Tetragonal Cu2BiScSe4 from first principles

Cu2BiScSe4 was modelled from Cu2BiInSe4 (I-42m) by replacing In by Sc.

VASP relaxed the cell in HSE06, with PBE PAW potentials (Sc_sv, Cu, Se, Bi_d), a 500 eV cutoff, Gaussian smearing of 0.02 eV, 25% exact exchange screened at 0.2 1/Å, and energies, forces and stresses corrected to twice the k-points along each axis by r2SCAN's change. A copy was also relaxed with r2SCAN (VASP), the machine-learned potential MACE-MPA-0 and MS2 (GPAW).

Computing times, on virtual CPUs of a shared Intel Xeon server
Method | k-points | One run
HSE06 (VASP) | 3×3×3 | not given
r2SCAN (VASP) | 6×6×6 | not given
MS2 (GPAW) | 6×6×6 | 12 min on 8 CPUs
PBE0 (VASP) | 3×3×3 | not given
MACE-MPA-0 | n/a | under 1 s on 1 CPU
One run is the wall time to compute the 8-atom cell from scratch, at fixed geometry with those k-points, plus any analysis of its bands, orbitals and charges, which differs between methods. Semilocal runs correct the energies, forces and stresses of HSE06 (VASP) for a coarse k-mesh, and a single run's time leaves them out.

Spin-orbit coupling is left out of the properties listed below, though the crystal holds Bi. Optical values are for the mean permittivity over polarisations, from direct transitions, broadened by 0.1 eV or more, and lack excitons, local fields and phonons. They have a k-mesh of their own (10×10×10), which can leave them a few per cent off. For HSE06 they come from its own bands, often on a coarser mesh. The onset of absorption is not the band gap. In tests on known crystals, it was typically 23% too low in PBEsol and 8% too low in r2SCAN, but 9% too high with the hybrid HSE06. In tests on known crystals, the index and extinction at 193 nm were typically 0.1 off, and at times 0.6. A method whose gap is too narrow can find absorption in a crystal that is really transparent at that wavelength. The HSE06 k-mesh is coarse, which can put its gap about 0.05 eV off.

Property | HSE06 | r2SCAN | MACE-MPA-0 | MS2
Band gap (eV) | 1.47 | 0.95 | n/a | 0.84
Formation energy (eV/atom) | −0.710 | −0.670 | −0.565 | −0.518
Volume per atom (Å³) | 26.35 | 25.98 | 26.55 | 25.66
Onset of strong absorption (10 per μm), in eV | 1.94 | 1.39 | n/a | n/a
Reflectance at 589 nm (%) | 32.1 | 36.4 | n/a | n/a
Refractive index at 589 nm | 3.35 | 3.60 | n/a | n/a
Extinction coefficient at 193 nm | 1.68 | 1.56 | n/a | n/a

In HSE06 the gap is indirect. PBE0 typically makes a semiconductor's gap 0.5 eV too wide. The hybrid PBE0 in the program VASP disagrees on the band gap, giving 2.18 eV.

At 0 K, MACE-MPA-0 finds it unstable against strain.

The crystal is tetragonal, I-42m (No. 121), with a = 6.020 Å, c = 11.633 Å. Its sites are Cu 4d (0, 1/2, 1/4); Se 8i (0.268, 0.268, 0.1415); Sc 2b (0, 0, 1/2); Bi 2a (0, 0, 0). Sc has 4 Se at 2.57 Å; Cu has 4 Se at 2.48 Å; Bi has 4 Se at 2.81 Å.